Relaxed structures: PdCoO2

In PdCoO2, one Co atom in 7 was replaced by Si or Mn. All runs used one cell of 28 atoms, in which the atoms and the lattice relaxed.

Si substituting for Co in PdCoO2 (R-3m), 1 in 7, relaxed in r2SCAN:
{"group": "R-3", "cell": {"a": 7.449, "c": 17.835}, "sites": [["Co", "18f", 0.0483, 0.8093, 0.6667], ["O", "6c", 0, 0, 0.3871], ["O", "18f", 0.0448, 0.8214, 0.0531], ["O", "18f", 0.0483, 0.81, 0.2797], ["Pd", "3b", 0, 0, 0.5], ["Pd", "18f", 0.0486, 0.8124, 0.1676], ["Si", "3a", 0, 0, 0]]}

Si substituting for Co in PdCoO2 (R-3m), 1 in 7, relaxed in PBEsol:
{"group": "R-3", "cell": {"a": 7.427, "c": 17.696}, "sites": [["Co", "18f", 0.0481, 0.8092, 0.6666], ["O", "6c", 0, 0, 0.3872], ["O", "18f", 0.045, 0.8204, 0.0536], ["O", "18f", 0.048, 0.8099, 0.2797], ["Pd", "3b", 0, 0, 0.5], ["Pd", "18f", 0.0486, 0.8123, 0.1678], ["Si", "3a", 0, 0, 0]]}

Si substituting for Co in PdCoO2 (R-3m), 1 in 7, relaxed in r2SCAN+rVV10:
{"group": "R-3", "cell": {"a": 7.42, "c": 17.799}, "sites": [["Co", "18f", 0.0482, 0.239, 0.6667], ["O", "6c", 0, 0, 0.3872], ["O", "18f", 0.0448, 0.2236, 0.0532], ["O", "18f", 0.0483, 0.2383, 0.2796], ["Pd", "3b", 0, 0, 0.5], ["Pd", "18f", 0.0486, 0.2364, 0.1675], ["Si", "3a", 0, 0, 0]]}

Si substituting for Co in PdCoO2 (R-3m), 1 in 7, relaxed in HSE06:
{"group": "R-3", "cell": {"a": 7.449, "c": 17.7}, "sites": [["Co", "18f", 0.0484, 0.239, 0.6667], ["O", "6c", 0, 0, 0.3869], ["O", "18f", 0.0449, 0.224, 0.053], ["O", "18f", 0.0485, 0.2383, 0.2799], ["Pd", "3b", 0, 0, 0.5], ["Pd", "18f", 0.0486, 0.2362, 0.1673], ["Si", "3a", 0, 0, 0]]}

Mn substituting for Co in PdCoO2 (R-3m), 1 in 7, spin-polarized, relaxed in r2SCAN:
{"group": "R-3", "cell": {"a": 7.495, "c": 17.877}, "sites": [["Co", "18f", 0.0467, 0.8099, 0.6665], ["Mn", "3a", 0, 0, 0], ["O", "6c", 0, 0, 0.3874], ["O", "18f", 0.0476, 0.8087, 0.0549], ["O", "18f", 0.0477, 0.8099, 0.2799], ["Pd", "3b", 0, 0, 0.5], ["Pd", "18f", 0.0478, 0.8093, 0.1676]]}

Mn substituting for Co in PdCoO2 (R-3m), 1 in 7, spin-polarized, relaxed in PBEsol (doubtful):
{"group": "R-3", "cell": {"a": 7.453, "c": 17.739}, "sites": [["Co", "18f", 0.0473, 0.8098, 0.6665], ["Mn", "3a", 0, 0, 0], ["O", "6c", 0, 0, 0.3875], ["O", "18f", 0.0475, 0.8087, 0.0553], ["O", "18f", 0.0477, 0.8099, 0.2797], ["Pd", "3b", 0, 0, 0.5], ["Pd", "18f", 0.0478, 0.8092, 0.1677]]}

Mn substituting for Co in PdCoO2 (R-3m), 1 in 7, spin-polarized, relaxed in r2SCAN+rVV10:
{"group": "R-3", "cell": {"a": 7.462, "c": 17.844}, "sites": [["Co", "18f", 0.0468, 0.2369, 0.6665], ["Mn", "3a", 0, 0, 0], ["O", "6c", 0, 0, 0.3875], ["O", "18f", 0.0475, 0.2388, 0.0551], ["O", "18f", 0.0477, 0.2378, 0.2797], ["Pd", "3b", 0, 0, 0.5], ["Pd", "18f", 0.0478, 0.2385, 0.1676]]}

Mn substituting for Co in PdCoO2 (R-3m), 1 in 7, spin-polarized, relaxed in HSE06:
{"group": "R-3", "cell": {"a": 7.507, "c": 17.737}, "sites": [["Co", "18f", 0.0464, 0.81, 0.6665], ["Mn", "3a", 0, 0, 0], ["O", "6c", 0, 0, 0.3873], ["O", "18f", 0.0476, 0.8085, 0.0546], ["O", "18f", 0.0477, 0.81, 0.28], ["Pd", "3b", 0, 0, 0.5], ["Pd", "18f", 0.0479, 0.8092, 0.1675]]}
